Relaxed structures: SnC

Films of SnC with (11-20) faces were cut to different thicknesses. Each has the bulk's composition, and bare surfaces. The in-plane lattice was held at the bulk's, and all atoms relaxed.

SnC (R-3m), relaxed in LDA (CP2K):
{"group": "R-3m", "cell": {"a": 3.492, "c": 17.892}, "sites": [["C", "6c", 0, 0, 0.0429], ["Sn", "6c", 0, 0, 0.4225]]}

The (11-20) surface of SnC (R-3m), 3.5 Å film, relaxed in r2SCAN (VASP):
8
Lattice="6.4312 -0.0082 0 -1.958 5.8384 0 0 0 14.7636" pbc="T T F"
Sn 4.87 0.129 6.216
Sn -0.397 5.701 6.216
C 5.091 2.384 6.469
C -0.618 3.446 6.469
C 0.361 0.527 8.295
C 4.112 5.303 8.295
Sn 0.582 2.782 8.548
Sn 3.891 3.049 8.548

The (11-20) surface of SnC (R-3m), 3.5 Å film, relaxed in PBEsol (VASP):
8
Lattice="6.4159 0.0008 0 -1.9452 5.8003 0 0 0 14.7636" pbc="T T F"
Sn 4.861 0.122 6.244
Sn -0.39 5.679 6.244
C 5.079 2.371 6.475
C -0.608 3.43 6.475
C 0.365 0.53 8.288
C 4.106 5.271 8.288
Sn 0.582 2.779 8.52
Sn 3.888 3.022 8.52

The (11-20) surface of SnC (R-3m), 3.5 Å film, relaxed in LDA (CP2K):
8
Lattice="6.2963 -0.0148 0 -1.9231 5.7342 0 0 0 14.7636" pbc="T T F"
Sn 4.74 0.149 6.232
Sn -0.366 5.57 6.232
C 4.946 2.344 6.491
C -0.572 3.375 6.491
C 0.389 0.508 8.272
C 3.984 5.211 8.272
Sn 0.595 2.703 8.532
Sn 3.778 3.016 8.532

The (11-20) surface of SnC (R-3m), 5.3 Å film, relaxed in r2SCAN (VASP):
12
Lattice="6.4312 -0.0082 0 -1.958 5.8384 0 0 0 16.5272" pbc="T T F"
Sn 4.842 0.137 6.204
Sn -0.369 5.693 6.204
C 5.189 2.33 6.49
C -0.716 3.5 6.49
C 0.656 0.323 8.264
Sn 0.755 2.586 8.264
Sn 3.718 3.244 8.264
C 3.818 5.508 8.264
C 5.189 2.33 10.037
C -0.716 3.5 10.037
Sn 4.842 0.137 10.324
Sn -0.369 5.693 10.324

The (11-20) surface of SnC (R-3m), 5.3 Å film, relaxed in PBEsol (VASP):
12
Lattice="6.4159 0.0008 0 -1.9452 5.8003 0 0 0 16.5272" pbc="T T F"
Sn 4.816 0.146 6.227
Sn -0.345 5.656 6.227
C 5.146 2.33 6.518
C -0.675 3.471 6.518
C 0.648 0.32 8.264
Sn 0.772 2.588 8.264
Sn 3.699 3.213 8.264
C 3.823 5.481 8.264
C 5.146 2.33 10.009
C -0.675 3.471 10.009
Sn 4.816 0.146 10.3
Sn -0.345 5.656 10.3

The (11-20) surface of SnC (R-3m), 5.3 Å film, relaxed in LDA (CP2K) (doubtful: this method may have relaxed the cell to another structure than the given one):
12
Lattice="6.2963 -0.0148 0 -1.9231 5.7342 0 0 0 16.5272" pbc="T T F"
Sn 4.631 0.279 6.314
Sn -0.258 5.44 6.314
C 4.811 2.459 6.652
C -0.438 3.261 6.652
C 0.66 0.244 8.264
Sn 0.878 2.455 8.264
Sn 3.495 3.264 8.264
C 3.714 5.476 8.264
C 4.811 2.459 9.876
C -0.438 3.261 9.876
Sn 4.631 0.279 10.213
Sn -0.258 5.44 10.213

The (11-20) surface of SnC (R-3m), 7.1 Å film, relaxed in r2SCAN (VASP):
16
Lattice="6.4312 -0.0082 0 -1.958 5.8384 0 0 0 18.2908" pbc="T T F"
Sn 4.774 0.242 6.25
Sn -0.3 5.588 6.25
C 4.967 2.48 6.669
C -0.494 3.35 6.669
C 0.683 0.258 8.277
Sn 0.885 2.498 8.282
Sn 3.588 3.333 8.282
C 3.791 5.572 8.277
Sn 4.567 0.413 10.009
C 4.77 2.653 10.014
C -0.296 3.178 10.014
Sn -0.094 5.417 10.009
C 0.485 0.431 11.622
C 3.988 5.4 11.622
Sn 0.679 2.669 12.041
Sn 3.795 3.161 12.041

The (11-20) surface of SnC (R-3m), 7.1 Å film, relaxed in PBEsol (VASP):
16
Lattice="6.4159 0.0008 0 -1.9452 5.8003 0 0 0 18.2908" pbc="T T F"
Sn 4.756 0.243 6.276
Sn -0.285 5.558 6.276
C 4.955 2.469 6.675
C -0.484 3.333 6.675
C 0.677 0.258 8.289
Sn 0.89 2.492 8.278
Sn 3.581 3.309 8.278
C 3.794 5.543 8.289
Sn 4.553 0.409 10.013
C 4.766 2.643 10.002
C -0.296 3.158 10.002
Sn -0.083 5.392 10.013
C 0.489 0.432 11.615
C 3.982 5.369 11.615
Sn 0.687 2.658 12.014
Sn 3.783 3.143 12.014

The (11-20) surface of SnC (R-3m), 7.1 Å film, relaxed in LDA (CP2K):
16
Lattice="6.2963 -0.0148 0 -1.9231 5.7342 0 0 0 18.2908" pbc="T T F"
Sn 4.663 0.25 6.312
Sn -0.29 5.469 6.312
C 4.83 2.441 6.72
C -0.457 3.279 6.72
C 0.676 0.256 8.307
Sn 0.88 2.45 8.286
Sn 3.493 3.269 8.286
C 3.697 5.464 8.307
Sn 4.455 0.402 10.005
C 4.659 2.596 9.984
C -0.285 3.123 9.984
Sn -0.081 5.317 10.005
C 0.505 0.411 11.571
C 3.868 5.308 11.571
Sn 0.672 2.602 11.978
Sn 3.702 3.117 11.978
